Relaxed structures: ScNiSb

In ScNiSb, one Ni atom in 16 was replaced by Co or Pt. All runs used one cell of 48 atoms, in which the atoms and the lattice relaxed.

Co substituting for Ni in ScNiSb (F-43m), 1 in 16, relaxed in PBEsol:
{"group": "I-43m", "cell": {"a": 12.063}, "sites": [["Co", "2a", 0, 0, 0], ["Ni", "6b", 0, 0, 0.5], ["Ni", "24g", 0.0004, 0.2503, 0.7497], ["Sb", "8c", 0.124, 0.124, 0.876], ["Sb", "24g", 0.1249, 0.1249, 0.3748], ["Sc", "8c", 0.1237, 0.1237, 0.1237], ["Sc", "24g", 0.125, 0.125, 0.6255]]}

Co substituting for Ni in ScNiSb (F-43m), 1 in 16, relaxed in r2SCAN+rVV10:
{"group": "I-43m", "cell": {"a": 12.113}, "sites": [["Co", "2a", 0, 0, 0], ["Ni", "6b", 0, 0, 0.5], ["Ni", "24g", 0.0004, 0.2503, 0.7497], ["Sb", "8c", 0.1241, 0.1241, 0.8759], ["Sb", "24g", 0.125, 0.125, 0.3748], ["Sc", "8c", 0.1236, 0.1236, 0.1236], ["Sc", "24g", 0.125, 0.125, 0.6255]]}

Pt substituting for Ni in ScNiSb (F-43m), 1 in 16, relaxed in PBEsol:
{"group": "I-43m", "cell": {"a": 12.104}, "sites": [["Ni", "6b", 0, 0, 0.5], ["Ni", "24g", 0.0001, 0.2507, 0.7493], ["Pt", "2a", 0, 0, 0], ["Sb", "8c", 0.1289, 0.1289, 0.8711], ["Sb", "24g", 0.1247, 0.3753, 0.6247], ["Sc", "8c", 0.1276, 0.1276, 0.1276], ["Sc", "24g", 0.1242, 0.375, 0.375]]}

Pt substituting for Ni in ScNiSb (F-43m), 1 in 16, relaxed in r2SCAN+rVV10:
{"group": "I-43m", "cell": {"a": 12.153}, "sites": [["Ni", "6b", 0, 0, 0.5], ["Ni", "24g", 0.0002, 0.2507, 0.7493], ["Pt", "2a", 0, 0, 0], ["Sb", "8c", 0.1289, 0.1289, 0.8711], ["Sb", "24g", 0.1247, 0.3753, 0.6247], ["Sc", "8c", 0.1276, 0.1276, 0.1276], ["Sc", "24g", 0.1242, 0.375, 0.375]]}
